Relaxed structures: Ba2AgAuSb2

A uniaxial stress strained Ba2AgAuSb2 along [100]. Positive strain is tensile. Indices refer to the conventional cell of the ordered crystal (Pc). On the tetragonal axes of the simpler crystal in which Au and Ag aren't told apart, [100] is of the type <110>. The atoms and the rest of the lattice relaxed, so that the only stress is the imposed one.

Ba2AgAuSb2 (Pc), relaxed in HISS:
{"group": "Pc", "cell": {"a": 6.753, "b": 6.75, "c": 8.971, "beta": 112.05}, "sites": [["Ag", "2a", 0.9157, 0.1256, 0.8307], ["Au", "2a", 0.4156, 0.3771, 0.3325], ["Ba", "2a", 0.0021, 0.3758, 0.4996], ["Ba", "2a", 0.4976, 0.1253, 0], ["Sb", "2a", 0.0843, 0.1272, 0.166], ["Sb", "2a", 0.5818, 0.3768, 0.6652]]}

Ba2AgAuSb2 (Pc), -0.5% uniaxial strain along [100], relaxed in r2SCAN:
{"group": "Pc", "cell": {"a": 6.726, "b": 6.776, "c": 8.979, "beta": 111.96}, "sites": [["Ag", "2a", 0.0842, 0.1252, 0.1688], ["Au", "2a", 0.5841, 0.3764, 0.6671], ["Ba", "2a", 0.5027, 0.1257, 0.0003], ["Ba", "2a", 0.998, 0.376, 0.5009], ["Sb", "2a", 0.4172, 0.3761, 0.3342], ["Sb", "2a", 0.9168, 0.1262, 0.8345]]}

Ba2AgAuSb2 (Pc), -0.5% uniaxial strain along [100], relaxed in PBEsol:
{"group": "Pc", "cell": {"a": 6.622, "b": 6.675, "c": 8.87, "beta": 111.89}, "sites": [["Ag", "2a", 0.0842, 0.125, 0.1685], ["Au", "2a", 0.5843, 0.3761, 0.6673], ["Ba", "2a", 0.5028, 0.1256, 0.0004], ["Ba", "2a", 0.9979, 0.3761, 0.5007], ["Sb", "2a", 0.4165, 0.3758, 0.3342], ["Sb", "2a", 0.9173, 0.1255, 0.8349]]}

Ba2AgAuSb2 (Pc), -0.5% uniaxial strain along [100], relaxed in HISS:
{"group": "Pc", "cell": {"a": 6.719, "b": 6.764, "c": 8.97, "beta": 111.94}, "sites": [["Ag", "2a", 0.0842, 0.1255, 0.1691], ["Au", "2a", 0.5843, 0.3771, 0.6674], ["Ba", "2a", 0.5023, 0.1254, 0], ["Ba", "2a", 0.9982, 0.3758, 0.5005], ["Sb", "2a", 0.4183, 0.3768, 0.3349], ["Sb", "2a", 0.9158, 0.1272, 0.834]]}

Ba2AgAuSb2 (Pc), +0.5% uniaxial strain along [100], relaxed in r2SCAN:
{"group": "Pc", "cell": {"a": 6.793, "b": 6.75, "c": 8.978, "beta": 112.2}, "sites": [["Ag", "2a", 0.9157, 0.1253, 0.8308], ["Au", "2a", 0.4157, 0.3764, 0.3326], ["Ba", "2a", 0.0024, 0.3759, 0.4993], ["Ba", "2a", 0.4971, 0.1256, 0.9998], ["Sb", "2a", 0.0833, 0.1262, 0.1656], ["Sb", "2a", 0.5828, 0.3762, 0.666]]}

Ba2AgAuSb2 (Pc), +0.5% uniaxial strain along [100], relaxed in PBEsol:
{"group": "Pc", "cell": {"a": 6.689, "b": 6.649, "c": 8.869, "beta": 112.12}, "sites": [["Ag", "2a", 0.9157, 0.1251, 0.8311], ["Au", "2a", 0.4155, 0.3761, 0.3323], ["Ba", "2a", 0.0025, 0.376, 0.4996], ["Ba", "2a", 0.4971, 0.1256, 0.9998], ["Sb", "2a", 0.0827, 0.1256, 0.1652], ["Sb", "2a", 0.5835, 0.3758, 0.666]]}

Ba2AgAuSb2 (Pc), +0.5% uniaxial strain along [100], relaxed in HISS:
{"group": "Pc", "cell": {"a": 6.787, "b": 6.735, "c": 8.973, "beta": 112.16}, "sites": [["Ag", "2a", 0.9156, 0.1256, 0.8306], ["Au", "2a", 0.4155, 0.3771, 0.3324], ["Ba", "2a", 0.0022, 0.3757, 0.4997], ["Ba", "2a", 0.4974, 0.1253, 0.0001], ["Sb", "2a", 0.0844, 0.1272, 0.166], ["Sb", "2a", 0.5818, 0.3769, 0.6653]]}

Ba2AgAuSb2 (Pc), +1% uniaxial strain along [100], relaxed in r2SCAN:
{"group": "Pc", "cell": {"a": 6.827, "b": 6.737, "c": 8.978, "beta": 112.31}, "sites": [["Ag", "2a", 0.9156, 0.1253, 0.8306], ["Au", "2a", 0.4156, 0.3764, 0.3325], ["Ba", "2a", 0.0026, 0.3759, 0.4994], ["Ba", "2a", 0.497, 0.1256, 0.9998], ["Sb", "2a", 0.0834, 0.1262, 0.1656], ["Sb", "2a", 0.5828, 0.3762, 0.6661]]}

Ba2AgAuSb2 (Pc), +1% uniaxial strain along [100], relaxed in PBEsol:
{"group": "Pc", "cell": {"a": 6.722, "b": 6.637, "c": 8.869, "beta": 112.24}, "sites": [["Ag", "2a", 0.9157, 0.1252, 0.8309], ["Au", "2a", 0.4153, 0.3761, 0.3321], ["Ba", "2a", 0.0027, 0.376, 0.4997], ["Ba", "2a", 0.4971, 0.1255, 0.9999], ["Sb", "2a", 0.0828, 0.1256, 0.1653], ["Sb", "2a", 0.5835, 0.3759, 0.6661]]}

Ba2AgAuSb2 (Pc), +1% uniaxial strain along [100], relaxed in HISS:
{"group": "Pc", "cell": {"a": 6.82, "b": 6.721, "c": 8.974, "beta": 112.28}, "sites": [["Ag", "2a", 0.9155, 0.1256, 0.8304], ["Au", "2a", 0.4154, 0.3771, 0.3323], ["Ba", "2a", 0.0024, 0.3757, 0.4998], ["Ba", "2a", 0.4973, 0.1252, 0.0001], ["Sb", "2a", 0.0845, 0.1272, 0.1661], ["Sb", "2a", 0.5818, 0.377, 0.6654]]}

Ba2AgAuSb2 (Pc), +1% uniaxial strain along [100], other dimensions held, relaxed in r2SCAN:
{"group": "Pc", "cell": {"a": 6.827, "b": 6.762, "c": 8.991, "beta": 112.28}, "sites": [["Ag", "2a", 0.9156, 0.1253, 0.8306], ["Au", "2a", 0.4156, 0.3764, 0.3325], ["Ba", "2a", 0.0026, 0.376, 0.4994], ["Ba", "2a", 0.497, 0.1256, 0.9998], ["Sb", "2a", 0.0834, 0.1262, 0.1657], ["Sb", "2a", 0.5828, 0.3762, 0.666]]}

Ba2AgAuSb2 (Pc), +1% uniaxial strain along [100], other dimensions held, relaxed in PBEsol:
{"group": "Pc", "cell": {"a": 6.722, "b": 6.662, "c": 8.882, "beta": 112.21}, "sites": [["Ag", "2a", 0.9156, 0.1252, 0.8308], ["Au", "2a", 0.4154, 0.3761, 0.3321], ["Ba", "2a", 0.0027, 0.376, 0.4997], ["Ba", "2a", 0.4971, 0.1256, 0.9999], ["Sb", "2a", 0.0828, 0.1256, 0.1653], ["Sb", "2a", 0.5834, 0.3759, 0.6661]]}

Ba2AgAuSb2 (Pc), +1% uniaxial strain along [100], other dimensions held, relaxed in HISS:
{"group": "Pc", "cell": {"a": 6.82, "b": 6.75, "c": 8.984, "beta": 112.26}, "sites": [["Ag", "2a", 0.9155, 0.1256, 0.8304], ["Au", "2a", 0.4154, 0.3771, 0.3323], ["Ba", "2a", 0.0025, 0.3758, 0.4998], ["Ba", "2a", 0.4973, 0.1253, 0.0002], ["Sb", "2a", 0.0846, 0.1273, 0.1661], ["Sb", "2a", 0.5817, 0.377, 0.6653]]}
